Relaxed structures: Li3Ga2

Films of Li3Ga2 were cut with (0001), (11-20) or (10-11) faces. Each has the bulk's composition, and bare surfaces. The in-plane lattice was held at the bulk's, and all atoms relaxed.

The (0001) surface of Li3Ga2 (R-3m), 9.2 Å film, relaxed in PBEsol (GPAW):
10
Lattice="4.3416 0 0 -2.1708 3.76 0 0 0 21.2772" pbc="T T F"
Ga 0 0 6.735
Li 0 2.507 7.303
Li 2.171 1.253 8.386
Li 0 0 9.398
Ga 0 2.507 10.094
Ga 2.171 1.253 11.183
Li 0 0 11.879
Li 0 2.507 12.892
Li 2.171 1.253 13.974
Ga 0 0 14.542

The (11-20) surface of Li3Ga2 (R-3m), 8.7 Å film, relaxed in PBEsol (GPAW):
20
Lattice="6.8026 -0.0002 0 -1.2606 5.083 0 0 0 19.5125" pbc="T T F"
Li 0.238 1.464 6.179
Li 5.304 3.619 6.179
Ga 4.586 0.454 6.541
Li 2.771 2.541 6.503
Ga 0.956 4.629 6.541
Li 0 0 8.527
Ga 4.931 2.038 8.57
Ga 0.611 3.045 8.57
Li 2.511 0.994 8.751
Li 3.031 4.089 8.751
Li 0.26 1.547 10.761
Li 5.282 3.535 10.761
Ga 4.643 0.503 10.942
Ga 0.899 4.579 10.942
Li 2.771 2.541 10.985
Li 0 0 13.009
Ga 4.988 2.088 12.971
Ga 0.554 2.995 12.971
Li 2.533 1.077 13.334
Li 3.009 4.005 13.334

The (10-11) surface of Li3Ga2 (R-3m), 10.9 Å film, relaxed in PBEsol (GPAW):
15
Lattice="5.237 0.0001 0 -1.7998 3.951 0 0 0 23.1832" pbc="T T F"
Li 2.17 0.988 6.057
Ga 2.311 3.438 7.194
Li -0.18 2.304 7.367
Ga 2.934 1.336 8.645
Li 0.428 0.195 9.264
Li 1.428 3.036 9.987
Ga 4.224 1.924 10.88
Li 1.8 0.82 11.592
Ga 2.813 3.667 12.304
Li 0.371 2.555 13.196
Li 3.172 1.445 13.919
Ga 0.666 0.303 14.538
Li 1.98 3.287 15.816
Ga -0.511 2.153 15.989
Li 1.43 0.651 17.127
